Relaxed structures: BiAsSe

Hydrostatic pressure was applied to BiAsSe. The atoms and the lattice relaxed at each pressure.

BiAsSe (C2/m), relaxed in r2SCAN+D3(BJ) (our DFT code):
{"group": "C2/m", "cell": {"a": 5.751, "b": 5.662, "c": 10.122, "beta": 90.25}, "sites": [["As", "4i", 0.2114, 0, 0.9852], ["Bi", "4i", 0.2122, 0, 0.7089], ["Se", "4i", 0.2406, 0.5, 0.6474]]}

BiAsSe (C2/m), relaxed in rVV10 (our DFT code):
{"group": "C2/m", "cell": {"a": 5.862, "b": 5.774, "c": 10.289, "beta": 90.16}, "sites": [["As", "4i", 0.2124, 0, 0.9846], ["Bi", "4i", 0.2111, 0, 0.707], ["Se", "4i", 0.2377, 0.5, 0.6437]]}

BiAsSe (C2/m), relaxed in LDA (VASP):
{"group": "C2/m", "cell": {"a": 5.654, "b": 5.613, "c": 9.93, "beta": 91.48}, "sites": [["As", "4i", 0.219, 0, 0.013], ["Bi", "4i", 0.2243, 0, 0.2943], ["Se", "4i", 0.234, 0.5, 0.3565]]}

BiAsSe (C2/m), relaxed in BEEF-vdW (VASP):
{"group": "C2/m", "cell": {"a": 5.916, "b": 5.766, "c": 10.433, "beta": 90.92}, "sites": [["As", "4i", 0.2084, 0, 0.9844], ["Bi", "4i", 0.2035, 0, 0.7112], ["Se", "4i", 0.2424, 0.5, 0.6482]]}

BiAsSe (C2/m), relaxed in HSE06+D3(BJ) (our DFT code):
{"group": "C2/m", "cell": {"a": 5.662, "b": 5.597, "c": 9.814, "beta": 90.4}, "sites": [["As", "4i", 0.2153, 0, 0.0126], ["Bi", "4i", 0.2193, 0, 0.2947], ["Se", "4i", 0.2384, 0.5, 0.3538]]}

BiAsSe (C2/m), at 0.5 GPa, relaxed in r2SCAN+D3(BJ) (our DFT code):
{"group": "C2/m", "cell": {"a": 5.726, "b": 5.65, "c": 10.058, "beta": 90.1}, "sites": [["As", "4i", 0.2125, 0, 0.9856], ["Bi", "4i", 0.2145, 0, 0.708], ["Se", "4i", 0.2397, 0.5, 0.6463]]}

BiAsSe (C2/m), at 0.5 GPa, relaxed in rVV10 (our DFT code):
{"group": "C2/m", "cell": {"a": 5.837, "b": 5.761, "c": 10.218, "beta": 90.22}, "sites": [["As", "4i", 0.2136, 0, 0.015], ["Bi", "4i", 0.2136, 0, 0.2938], ["Se", "4i", 0.2363, 0.5, 0.3566]]}

BiAsSe (C2/m), at 0.5 GPa, relaxed in LDA (VASP):
{"group": "C2/m", "cell": {"a": 5.642, "b": 5.603, "c": 9.879, "beta": 91.58}, "sites": [["As", "4i", 0.2196, 0, 0.0124], ["Bi", "4i", 0.2257, 0, 0.2948], ["Se", "4i", 0.2339, 0.5, 0.357]]}

BiAsSe (C2/m), at 0.5 GPa, relaxed in BEEF-vdW (VASP):
{"group": "C2/m", "cell": {"a": 5.878, "b": 5.753, "c": 10.339, "beta": 90.79}, "sites": [["As", "4i", 0.21, 0, 0.9849], ["Bi", "4i", 0.206, 0, 0.7097], ["Se", "4i", 0.2404, 0.5, 0.6465]]}

BiAsSe (C2/m), at 0.5 GPa, relaxed in HSE06+D3(BJ) (our DFT code):
{"group": "C2/m", "cell": {"a": 5.644, "b": 5.587, "c": 9.767, "beta": 90.6}, "sites": [["As", "4i", 0.2161, 0, 0.0122], ["Bi", "4i", 0.221, 0, 0.2951], ["Se", "4i", 0.2377, 0.5, 0.3544]]}

BiAsSe (C2/m), at 1 GPa, relaxed in r2SCAN+D3(BJ) (our DFT code):
{"group": "C2/m", "cell": {"a": 5.704, "b": 5.639, "c": 10.001, "beta": 90.24}, "sites": [["As", "4i", 0.2137, 0, 0.014], ["Bi", "4i", 0.2166, 0, 0.2928], ["Se", "4i", 0.2382, 0.5, 0.3542]]}

BiAsSe (C2/m), at 1 GPa, relaxed in rVV10 (our DFT code):
{"group": "C2/m", "cell": {"a": 5.814, "b": 5.749, "c": 10.159, "beta": 90.48}, "sites": [["As", "4i", 0.2147, 0, 0.0145], ["Bi", "4i", 0.2159, 0, 0.2944], ["Se", "4i", 0.2352, 0.5, 0.357]]}

BiAsSe (C2/m), at 1 GPa, relaxed in LDA (VASP):
{"group": "C2/m", "cell": {"a": 5.629, "b": 5.592, "c": 9.831, "beta": 91.62}, "sites": [["As", "4i", 0.2202, 0, 0.0118], ["Bi", "4i", 0.2267, 0, 0.2952], ["Se", "4i", 0.2339, 0.5, 0.3575]]}

BiAsSe (C2/m), at 1 GPa, relaxed in BEEF-vdW (VASP):
{"group": "C2/m", "cell": {"a": 5.844, "b": 5.74, "c": 10.259, "beta": 90.61}, "sites": [["As", "4i", 0.2114, 0, 0.9854], ["Bi", "4i", 0.2087, 0, 0.7086], ["Se", "4i", 0.2388, 0.5, 0.6453]]}

BiAsSe (C2/m), at 1 GPa, relaxed in HSE06+D3(BJ) (our DFT code):
{"group": "C2/m", "cell": {"a": 5.628, "b": 5.577, "c": 9.723, "beta": 91.04}, "sites": [["As", "4i", 0.2171, 0, 0.0118], ["Bi", "4i", 0.2228, 0, 0.2956], ["Se", "4i", 0.236, 0.5, 0.3545]]}

BiAsSe (C2/m), at 1.5 GPa, relaxed in r2SCAN+D3(BJ) (our DFT code):
{"group": "C2/m", "cell": {"a": 5.684, "b": 5.628, "c": 9.948, "beta": 90.57}, "sites": [["As", "4i", 0.2147, 0, 0.0137], ["Bi", "4i", 0.2187, 0, 0.2934], ["Se", "4i", 0.2371, 0.5, 0.3548]]}

BiAsSe (C2/m), at 1.5 GPa, relaxed in rVV10 (our DFT code):
{"group": "C2/m", "cell": {"a": 5.793, "b": 5.737, "c": 10.104, "beta": 90.8}, "sites": [["As", "4i", 0.2157, 0, 0.014], ["Bi", "4i", 0.2184, 0, 0.2948], ["Se", "4i", 0.2345, 0.5, 0.3574]]}

BiAsSe (C2/m), at 1.5 GPa, relaxed in LDA (VASP):
{"group": "C2/m", "cell": {"a": 5.617, "b": 5.582, "c": 9.787, "beta": 91.6}, "sites": [["As", "4i", 0.2207, 0, 0.0113], ["Bi", "4i", 0.2275, 0, 0.2954], ["Se", "4i", 0.234, 0.5, 0.3579]]}

BiAsSe (C2/m), at 1.5 GPa, relaxed in BEEF-vdW (VASP):
{"group": "C2/m", "cell": {"a": 5.814, "b": 5.726, "c": 10.191, "beta": 90.19}, "sites": [["As", "4i", 0.2128, 0, 0.9858], ["Bi", "4i", 0.2126, 0, 0.7079], ["Se", "4i", 0.2386, 0.5, 0.6447]]}

BiAsSe (C2/m), at 1.5 GPa, relaxed in HSE06+D3(BJ) (our DFT code):
{"group": "C2/m", "cell": {"a": 5.614, "b": 5.567, "c": 9.682, "beta": 91.52}, "sites": [["As", "4i", 0.218, 0, 0.0114], ["Bi", "4i", 0.2251, 0, 0.2959], ["Se", "4i", 0.235, 0.5, 0.3546]]}

BiAsSe (C2/m), at 2 GPa, relaxed in r2SCAN+D3(BJ) (our DFT code):
{"group": "C2/m", "cell": {"a": 5.666, "b": 5.619, "c": 9.898, "beta": 91.12}, "sites": [["As", "4i", 0.2158, 0, 0.0134], ["Bi", "4i", 0.221, 0, 0.294], ["Se", "4i", 0.2355, 0.5, 0.355]]}

BiAsSe (C2/m), at 2 GPa, relaxed in rVV10 (our DFT code):
{"group": "C2/m", "cell": {"a": 5.774, "b": 5.725, "c": 10.055, "beta": 91.12}, "sites": [["As", "4i", 0.2167, 0, 0.0135], ["Bi", "4i", 0.2212, 0, 0.2951], ["Se", "4i", 0.2344, 0.5, 0.3577]]}

BiAsSe (C2/m), at 2 GPa, relaxed in LDA (VASP):
{"group": "C2/m", "cell": {"a": 5.605, "b": 5.573, "c": 9.746, "beta": 91.6}, "sites": [["As", "4i", 0.2212, 0, 0.0107], ["Bi", "4i", 0.2283, 0, 0.2956], ["Se", "4i", 0.2341, 0.5, 0.3583]]}

BiAsSe (C2/m), at 2 GPa, relaxed in BEEF-vdW (VASP):
{"group": "C2/m", "cell": {"a": 5.788, "b": 5.714, "c": 10.131, "beta": 90.11}, "sites": [["As", "4i", 0.214, 0, 0.0137], ["Bi", "4i", 0.2148, 0, 0.2927], ["Se", "4i", 0.2371, 0.5, 0.3559]]}

BiAsSe (C2/m), at 2 GPa, relaxed in HSE06+D3(BJ) (our DFT code):
{"group": "C2/m", "cell": {"a": 5.602, "b": 5.557, "c": 9.644, "beta": 91.88}, "sites": [["As", "4i", 0.2187, 0, 0.011], ["Bi", "4i", 0.2268, 0, 0.2961], ["Se", "4i", 0.2342, 0.5, 0.3548]]}
